Relaxed structures: Mg3Zn3S2Te4

In Mg3Zn3S2Te4, a fraction x of the Te atoms was replaced by Se. Every composition used one cell of 12 atoms with 4 of these sites, and the atoms and the lattice relaxed.

Mg3Zn3S2Te4 (Cm), relaxed in PBEsol+U (VASP):
{"group": "Cm", "cell": {"a": 18.329, "b": 4.228, "c": 8.531, "beta": 103.79}, "sites": [["Mg", "2a", 0.0025, 0.5, 0.7504], ["Mg", "2a", 0.185, 0, 0.5606], ["Mg", "2a", 0.4792, 0, 0.2449], ["S", "2a", 0.261, 0, 0.3582], ["S", "2a", 0.406, 0.5, 0.2099], ["Te", "2a", 0.0869, 0.5, 0.0628], ["Te", "2a", 0.0878, 0.5, 0.5298], ["Te", "2a", 0.2519, 0, 0.8922], ["Te", "2a", 0.4033, 0.5, 0.6978], ["Zn", "2a", 0.1732, 0, 0.1113], ["Zn", "2a", 0.3272, 0.5, 0.3892], ["Zn", "2a", 0.3358, 0.5, 0.9429]]}

Mg3Zn3S2Te4 (Cm), relaxed in vdW-DF2 (VASP):
{"group": "Cm", "cell": {"a": 18.968, "b": 4.397, "c": 8.844, "beta": 103.65}, "sites": [["Mg", "2a", 0.004, 0.5, 0.7474], ["Mg", "2a", 0.1813, 0, 0.5585], ["Mg", "2a", 0.4797, 0, 0.2466], ["S", "2a", 0.2578, 0, 0.3639], ["S", "2a", 0.4097, 0.5, 0.2129], ["Te", "2a", 0.0826, 0.5, 0.058], ["Te", "2a", 0.0875, 0.5, 0.5282], ["Te", "2a", 0.2513, 0, 0.8869], ["Te", "2a", 0.4096, 0.5, 0.7008], ["Zn", "2a", 0.1713, 0, 0.1091], ["Zn", "2a", 0.329, 0.5, 0.3955], ["Zn", "2a", 0.3363, 0.5, 0.9421]]}

Mg3Zn3S2Te4 (Cm), relaxed in r2SCAN+D3(BJ)+SOC (our DFT code):
{"group": "Cm", "cell": {"a": 18.36, "b": 4.242, "c": 8.55, "beta": 103.71}, "sites": [["Mg", "2a", 0.003, 0.5, 0.7494], ["Mg", "2a", 0.1838, 0, 0.561], ["Mg", "2a", 0.4794, 0, 0.2455], ["S", "2a", 0.2599, 0, 0.3603], ["S", "2a", 0.4074, 0.5, 0.2109], ["Te", "2a", 0.0854, 0.5, 0.061], ["Te", "2a", 0.0877, 0.5, 0.5294], ["Te", "2a", 0.2518, 0, 0.8907], ["Te", "2a", 0.4055, 0.5, 0.6986], ["Zn", "2a", 0.1725, 0, 0.1101], ["Zn", "2a", 0.3274, 0.5, 0.3911], ["Zn", "2a", 0.3362, 0.5, 0.942]]}

Mg3Zn3S2Te3Se (Cm), relaxed in PBEsol (our DFT code):
{"group": "Cm", "cell": {"a": 18.152, "b": 4.179, "c": 8.446, "beta": 103.51}, "sites": [["Mg", "2a", 0.0009, 0.5, 0.7475], ["Mg", "2a", 0.1905, 0, 0.5825], ["Mg", "2a", 0.4812, 0, 0.2427], ["S", "2a", 0.2591, 0, 0.3593], ["S", "2a", 0.4054, 0.5, 0.2047], ["Se", "2a", 0.2535, 0, 0.8962], ["Te", "2a", 0.0886, 0.5, 0.0565], ["Te", "2a", 0.0902, 0.5, 0.5318], ["Te", "2a", 0.4, 0.5, 0.6993], ["Zn", "2a", 0.1765, 0, 0.1014], ["Zn", "2a", 0.3262, 0.5, 0.3882], ["Zn", "2a", 0.3281, 0.5, 0.94]]}

Mg3Zn3S2Te3Se (Cm), relaxed in HSE06 (our DFT code):
{"group": "Cm", "cell": {"a": 18.327, "b": 4.215, "c": 8.496, "beta": 103.44}, "sites": [["Mg", "2a", 0.0013, 0.5, 0.748], ["Mg", "2a", 0.1882, 0, 0.5814], ["Mg", "2a", 0.4814, 0, 0.2429], ["S", "2a", 0.2583, 0, 0.3618], ["S", "2a", 0.4063, 0.5, 0.2051], ["Se", "2a", 0.2533, 0, 0.8933], ["Te", "2a", 0.0878, 0.5, 0.056], ["Te", "2a", 0.0894, 0.5, 0.5319], ["Te", "2a", 0.4025, 0.5, 0.7003], ["Zn", "2a", 0.1763, 0, 0.1008], ["Zn", "2a", 0.3266, 0.5, 0.3899], ["Zn", "2a", 0.3286, 0.5, 0.9385]]}

Mg3Zn3S2Te2Se2 (Cm), relaxed in PBEsol (our DFT code):
{"group": "Cm", "cell": {"a": 17.957, "b": 4.134, "c": 8.308, "beta": 103.85}, "sites": [["Mg", "2a", 0.1813, 0, 0.5574], ["Mg", "2a", 0.4862, 0, 0.2348], ["Mg", "2a", 0.4951, 0, 0.7649], ["S", "2a", 0.2611, 0, 0.3591], ["S", "2a", 0.4106, 0.5, 0.2079], ["Se", "2a", 0.0866, 0.5, 0.0583], ["Se", "2a", 0.4067, 0.5, 0.7029], ["Te", "2a", 0.0827, 0.5, 0.539], ["Te", "2a", 0.2513, 0, 0.8885], ["Zn", "2a", 0.1668, 0, 0.1042], ["Zn", "2a", 0.3326, 0.5, 0.4005], ["Zn", "2a", 0.339, 0.5, 0.9325]]}

Mg3Zn3S2Te2Se2 (Cm), relaxed in PBEsol+U (VASP):
{"group": "Cm", "cell": {"a": 17.907, "b": 4.119, "c": 8.285, "beta": 103.88}, "sites": [["Mg", "2a", 0.1821, 0, 0.558], ["Mg", "2a", 0.4862, 0, 0.2345], ["Mg", "2a", 0.4948, 0, 0.765], ["S", "2a", 0.2615, 0, 0.3581], ["S", "2a", 0.4099, 0.5, 0.2073], ["Se", "2a", 0.0872, 0.5, 0.0586], ["Se", "2a", 0.4056, 0.5, 0.7021], ["Te", "2a", 0.0827, 0.5, 0.5392], ["Te", "2a", 0.2515, 0, 0.8899], ["Zn", "2a", 0.167, 0, 0.1051], ["Zn", "2a", 0.3324, 0.5, 0.3991], ["Zn", "2a", 0.339, 0.5, 0.9329]]}

Mg3Zn3S2Te2Se2 (Cm), relaxed in vdW-DF2 (VASP):
{"group": "Cm", "cell": {"a": 18.502, "b": 4.282, "c": 8.593, "beta": 103.53}, "sites": [["Mg", "2a", 0.0036, 0.5, 0.2396], ["Mg", "2a", 0.0137, 0.5, 0.7622], ["Mg", "2a", 0.3206, 0.5, 0.4411], ["S", "2a", 0.0864, 0, 0.7895], ["S", "2a", 0.2419, 0.5, 0.6362], ["Se", "2a", 0.0883, 0, 0.2949], ["Se", "2a", 0.4185, 0, 0.9467], ["Te", "2a", 0.2485, 0.5, 0.1143], ["Te", "2a", 0.4166, 0, 0.464], ["Zn", "2a", 0.16, 0, 0.0659], ["Zn", "2a", 0.1669, 0, 0.5971], ["Zn", "2a", 0.335, 0.5, 0.8983]]}

Mg3Zn3S2Te2Se2 (Cm), relaxed in r2SCAN+D3(BJ)+SOC (our DFT code):
{"group": "Cm", "cell": {"a": 17.917, "b": 4.134, "c": 8.308, "beta": 103.78}, "sites": [["Mg", "2a", 0.181, 0, 0.5591], ["Mg", "2a", 0.4863, 0, 0.2348], ["Mg", "2a", 0.4952, 0, 0.7635], ["S", "2a", 0.2604, 0, 0.3605], ["S", "2a", 0.4113, 0.5, 0.2084], ["Se", "2a", 0.0854, 0.5, 0.0564], ["Se", "2a", 0.4078, 0.5, 0.7029], ["Te", "2a", 0.0827, 0.5, 0.538], ["Te", "2a", 0.2515, 0, 0.8888], ["Zn", "2a", 0.1662, 0, 0.1041], ["Zn", "2a", 0.3326, 0.5, 0.401], ["Zn", "2a", 0.3396, 0.5, 0.9325]]}

Mg3Zn3S2Te2Se2 (Cm), relaxed in HSE06 (our DFT code):
{"group": "Cm", "cell": {"a": 18.096, "b": 4.167, "c": 8.371, "beta": 103.69}, "sites": [["Mg", "2a", 0.0043, 0.5, 0.2373], ["Mg", "2a", 0.0136, 0.5, 0.7647], ["Mg", "2a", 0.3194, 0.5, 0.44], ["S", "2a", 0.0884, 0, 0.7916], ["S", "2a", 0.2404, 0.5, 0.6385], ["Se", "2a", 0.0913, 0, 0.2966], ["Se", "2a", 0.4152, 0, 0.9442], ["Te", "2a", 0.2484, 0.5, 0.1116], ["Te", "2a", 0.4172, 0, 0.4627], ["Zn", "2a", 0.1602, 0, 0.068], ["Zn", "2a", 0.1674, 0, 0.5986], ["Zn", "2a", 0.3341, 0.5, 0.8962]]}

Mg3Zn3S2TeSe3 (Cm), relaxed in PBEsol (our DFT code):
{"group": "Cm", "cell": {"a": 17.755, "b": 4.08, "c": 8.162, "beta": 103.58}, "sites": [["Mg", "2a", 0.0018, 0.5, 0.7538], ["Mg", "2a", 0.1687, 0, 0.5537], ["Mg", "2a", 0.4891, 0, 0.2471], ["S", "2a", 0.2577, 0, 0.3668], ["S", "2a", 0.4108, 0.5, 0.2122], ["Se", "2a", 0.0824, 0.5, 0.5339], ["Se", "2a", 0.0866, 0.5, 0.058], ["Se", "2a", 0.4116, 0.5, 0.7016], ["Te", "2a", 0.2511, 0, 0.8824], ["Zn", "2a", 0.1681, 0, 0.1049], ["Zn", "2a", 0.3305, 0.5, 0.4053], ["Zn", "2a", 0.3416, 0.5, 0.9304]]}

Mg3Zn3S2TeSe3 (Cm), relaxed in HSE06 (our DFT code):
{"group": "Cm", "cell": {"a": 17.873, "b": 4.112, "c": 8.229, "beta": 103.48}, "sites": [["Mg", "2a", 0.002, 0.5, 0.7519], ["Mg", "2a", 0.1684, 0, 0.5561], ["Mg", "2a", 0.4897, 0, 0.2481], ["S", "2a", 0.2561, 0, 0.3681], ["S", "2a", 0.4121, 0.5, 0.2131], ["Se", "2a", 0.0827, 0.5, 0.5333], ["Se", "2a", 0.0847, 0.5, 0.0555], ["Se", "2a", 0.4131, 0.5, 0.7016], ["Te", "2a", 0.2513, 0, 0.8822], ["Zn", "2a", 0.1671, 0, 0.104], ["Zn", "2a", 0.3304, 0.5, 0.4058], ["Zn", "2a", 0.3424, 0.5, 0.9303]]}

Mg3Zn3S2Se4 (Cm), relaxed in r2SCAN (our DFT code):
{"group": "Cm", "cell": {"a": 17.624, "b": 4.033, "c": 8.085, "beta": 103.35}, "sites": [["Mg", "2a", 0.1741, 0, 0.5756], ["Mg", "2a", 0.492, 0, 0.2458], ["Mg", "2a", 0.4996, 0, 0.7511], ["S", "2a", 0.2557, 0, 0.3671], ["S", "2a", 0.4105, 0.5, 0.2068], ["Se", "2a", 0.0845, 0.5, 0.5374], ["Se", "2a", 0.0882, 0.5, 0.0507], ["Se", "2a", 0.2523, 0, 0.8859], ["Se", "2a", 0.4082, 0.5, 0.703], ["Zn", "2a", 0.1714, 0, 0.0955], ["Zn", "2a", 0.3301, 0.5, 0.4034], ["Zn", "2a", 0.3334, 0.5, 0.9278]]}

Mg3Zn3S2Se4 (Cm), relaxed in PBEsol (our DFT code):
{"group": "Cm", "cell": {"a": 17.578, "b": 4.013, "c": 8.051, "beta": 103.36}, "sites": [["Mg", "2a", 0.0005, 0.5, 0.2482], ["Mg", "2a", 0.0083, 0.5, 0.7547], ["Mg", "2a", 0.3254, 0.5, 0.425], ["S", "2a", 0.0902, 0, 0.7937], ["S", "2a", 0.2436, 0.5, 0.6339], ["Se", "2a", 0.0928, 0, 0.2973], ["Se", "2a", 0.2477, 0.5, 0.1134], ["Se", "2a", 0.411, 0, 0.9482], ["Se", "2a", 0.4155, 0, 0.4627], ["Zn", "2a", 0.1669, 0, 0.0721], ["Zn", "2a", 0.1699, 0, 0.597], ["Zn", "2a", 0.3283, 0.5, 0.9039]]}

Mg3Zn3S2Se4 (Cm), relaxed in vdW-DF2 (VASP):
{"group": "Cm", "cell": {"a": 18.055, "b": 4.152, "c": 8.315, "beta": 103.35}, "sites": [["Mg", "2a", 0.0008, 0.5, 0.7494], ["Mg", "2a", 0.1727, 0, 0.5739], ["Mg", "2a", 0.4915, 0, 0.2477], ["S", "2a", 0.2542, 0, 0.3699], ["S", "2a", 0.4127, 0.5, 0.209], ["Se", "2a", 0.0847, 0.5, 0.0494], ["Se", "2a", 0.0848, 0.5, 0.5362], ["Se", "2a", 0.2513, 0, 0.8819], ["Se", "2a", 0.4121, 0.5, 0.7043], ["Zn", "2a", 0.17, 0, 0.0951], ["Zn", "2a", 0.3307, 0.5, 0.4054], ["Zn", "2a", 0.3343, 0.5, 0.9277]]}

Mg3Zn3S2Se4 (Cm), relaxed in HSE06 (our DFT code):
{"group": "Cm", "cell": {"a": 17.691, "b": 4.047, "c": 8.111, "beta": 103.33}, "sites": [["Mg", "2a", 0.1738, 0, 0.5754], ["Mg", "2a", 0.4919, 0, 0.2461], ["Mg", "2a", 0.4999, 0, 0.7509], ["S", "2a", 0.2554, 0, 0.3678], ["S", "2a", 0.4109, 0.5, 0.2071], ["Se", "2a", 0.0845, 0.5, 0.5371], ["Se", "2a", 0.0875, 0.5, 0.0506], ["Se", "2a", 0.2521, 0, 0.885], ["Se", "2a", 0.4091, 0.5, 0.7033], ["Zn", "2a", 0.1709, 0, 0.0952], ["Zn", "2a", 0.3302, 0.5, 0.4041], ["Zn", "2a", 0.3337, 0.5, 0.9274]]}
